Relaxed structures: TiMoSTe3

In TiMoSTe3, one Ti atom in 4 was replaced by Sc, V or Ta. All runs used one cell of 24 atoms, in which the atoms and the lattice relaxed.

TiMoSTe3 (P3m1), relaxed in r2SCAN+rVV10:
{"group": "P3m1", "cell": {"a": 3.545, "c": 13.61}, "sites": [["Mo", "1c", "2/3", "1/3", 0.2412], ["S", "1c", "2/3", "1/3", 0.869], ["Te", "1a", 0, 0, 0.1096], ["Te", "1a", 0, 0, 0.3732], ["Te", "1c", "2/3", "1/3", 0.6327], ["Ti", "1a", 0, 0, 0.7743]]}

TiMoSTe3 (P3m1), relaxed in rVV10:
{"group": "P3m1", "cell": {"a": 3.596, "c": 13.59}, "sites": [["Mo", "1b", "1/3", "2/3", 0.7594], ["S", "1b", "1/3", "2/3", 0.1297], ["Te", "1b", "1/3", "2/3", 0.3686], ["Te", "1c", "2/3", "1/3", 0.6248], ["Te", "1c", "2/3", "1/3", 0.8935], ["Ti", "1c", "2/3", "1/3", 0.224]]}

V substituting for Ti in TiMoSTe3 (P3m1), 1 in 4, spin-polarized, relaxed in r2SCAN+rVV10:
{"group": "P3m1", "cell": {"a": 7.045, "c": 13.641}, "sites": [["Mo", "1b", "1/3", "2/3", 0.2411], ["Mo", "3d", 0.3331, 0.1666, 0.2409], ["S", "1b", "1/3", "2/3", 0.8727], ["S", "3d", 0.3278, 0.1639, 0.8686], ["Te", "1a", 0, 0, 0.1083], ["Te", "1a", 0, 0, 0.3734], ["Te", "1b", "1/3", "2/3", 0.6344], ["Te", "3d", 0.0002, 0.5001, 0.1087], ["Te", "3d", 0.3333, 0.1667, 0.6328], ["Te", "3d", 0.5001, 0.0001, 0.3733], ["Ti", "3d", 0.5003, 0.0007, 0.7773], ["V", "1a", 0, 0, 0.7654]]}

V substituting for Ti in TiMoSTe3 (P3m1), 1 in 4, spin-polarized, relaxed in rVV10:
{"group": "P3m1", "cell": {"a": 7.154, "c": 13.578}, "sites": [["Mo", "1b", "1/3", "2/3", 0.241], ["Mo", "3d", 0.3331, 0.1665, 0.2409], ["S", "1b", "1/3", "2/3", 0.8741], ["S", "3d", 0.3237, 0.1618, 0.8688], ["Te", "1a", 0, 0, 0.1055], ["Te", "1a", 0, 0, 0.3761], ["Te", "1b", "1/3", "2/3", 0.6332], ["Te", "3d", 0.3325, 0.1663, 0.6314], ["Te", "3d", 0.5, 0.0001, 0.106], ["Te", "3d", 0.5001, 0.0001, 0.376], ["Ti", "3d", 0.5001, 0.0002, 0.7787], ["V", "1a", 0, 0, 0.7647]]}

Ta substituting for Ti in TiMoSTe3 (P3m1), 1 in 4, spin-polarized, relaxed in r2SCAN+rVV10:
{"group": "P3m1", "cell": {"a": 7.071, "c": 13.672}, "sites": [["Mo", "1b", "1/3", "2/3", 0.2413], ["Mo", "3d", 0.3333, 0.1667, 0.2414], ["S", "1b", "1/3", "2/3", 0.8704], ["S", "3d", 0.3329, 0.1664, 0.8708], ["Ta", "1a", 0, 0, 0.7736], ["Te", "1a", 0, 0, 0.1099], ["Te", "1a", 0, 0, 0.373], ["Te", "1b", "1/3", "2/3", 0.6316], ["Te", "3d", 0, 0.5, 0.3729], ["Te", "3d", 0.3342, 0.1671, 0.6324], ["Te", "3d", 0.5001, 0.0002, 0.1099], ["Ti", "3d", 0.0033, 0.5016, 0.7727]]}

Ta substituting for Ti in TiMoSTe3 (P3m1), 1 in 4, spin-polarized, relaxed in rVV10:
{"group": "P3m1", "cell": {"a": 7.17, "c": 13.668}, "sites": [["Mo", "1b", "1/3", "2/3", 0.2408], ["Mo", "3d", 0.3333, 0.1667, 0.2409], ["S", "1b", "1/3", "2/3", 0.872], ["S", "3d", 0.3334, 0.1667, 0.8722], ["Ta", "1a", 0, 0, 0.7745], ["Te", "1a", 0, 0, 0.1071], ["Te", "1a", 0, 0, 0.375], ["Te", "1b", "1/3", "2/3", 0.6302], ["Te", "3d", 0.0001, 0.5, 0.3749], ["Te", "3d", 0.3347, 0.1673, 0.631], ["Te", "3d", 0.5001, 0.0002, 0.107], ["Ti", "3d", 0.0035, 0.5017, 0.7742]]}
